Monoclinic Al2SbBr from first principles

Al2SbBr was modelled from Ga2SbBr (Cm; itself made from GaTe by substitution) by replacing Ga by Al.

How was it computed?
Structure relaxed by PBE+D3(BJ) in our DFT code. Also run on that structure: the hybrid HSE06@PBE (GPAW).

Computing times, on virtual CPUs of a shared Intel Xeon (Granite Rapids) server
Method | k-points | One run
PBE+D3(BJ) (our DFT code) | 6×6×3 | 3 min on 1 CPU
HSE06@PBE (GPAW) | 3×3×2 | not given
One run is the wall time to compute the 12-atom cell from scratch, at fixed geometry with those k-points, plus any analysis of its bands, orbitals and charges, which differs between methods.

An atom moved by 1.5 Å as the cell relaxed, so its bonds may not be those that it was built with. A machine-learned potential finds that this structure, once disturbed, distorts and gains at least 33 meV per atom. The HSE06@PBE k-mesh misses a band edge, which was reached by a step of 0.30 eV along the PBE+D3(BJ) bands. The formation energy's elemental references include the Br2 molecule. In PBE+D3(BJ), the conduction edge lies off the points of symmetry and was only roughly located, which at times puts the electron mass 10% or more off.

What does the calculation predict?
Property | PBE+D3(BJ) | HSE06@PBE
Band gap (eV) | 0.40 | 0.67
Formation energy (eV/atom) | −0.166 | n/a
Volume per atom (Å³) | 27.78 | n/a
Harmonic-mean electron mass (m_e) | 0.489 | n/a

In PBE+D3(BJ) the gap is indirect; the valence edge is mainly Sb p and Al s; the conduction edge is mainly Al p and Sb p. The machine-learned potential PET-OMAD-S+D3(BJ) disagrees on the volume per atom, giving 24.88 Å³.

What is known of its stability?
At 0 K, PBE+D3(BJ) finds it unstable, with imaginary vibration at the zone centre (down to 73i cm⁻¹).

Where are the atoms?
data_Al2SbBr
_symmetry_space_group_name_H-M 'Cm'
_symmetry_Int_Tables_number 8
_cell_length_a 16.268
_cell_length_b 4.244
_cell_length_c 10.171
_cell_angle_alpha 90
_cell_angle_beta 108.32
_cell_angle_gamma 90
loop_
_atom_site_label
_atom_site_fract_x
_atom_site_fract_y
_atom_site_fract_z
Al1 0.8771 0 0.5827
Al2 0.2784 0 0.4931
Al3 0.7002 0 0.5707
Al4 0.2539 0 0.2262
Al5 0.4012 0 0.9536
Al6 0.5516 0 0.1319
Br1 0.806 0 0.9202
Br2 0.1499 0 0.6828
Br3 0.5607 0 0.3798
Sb1 0.108 0 0.0271
Sb2 0.8598 0 0.3092
Sb3 0.453 0 0.7228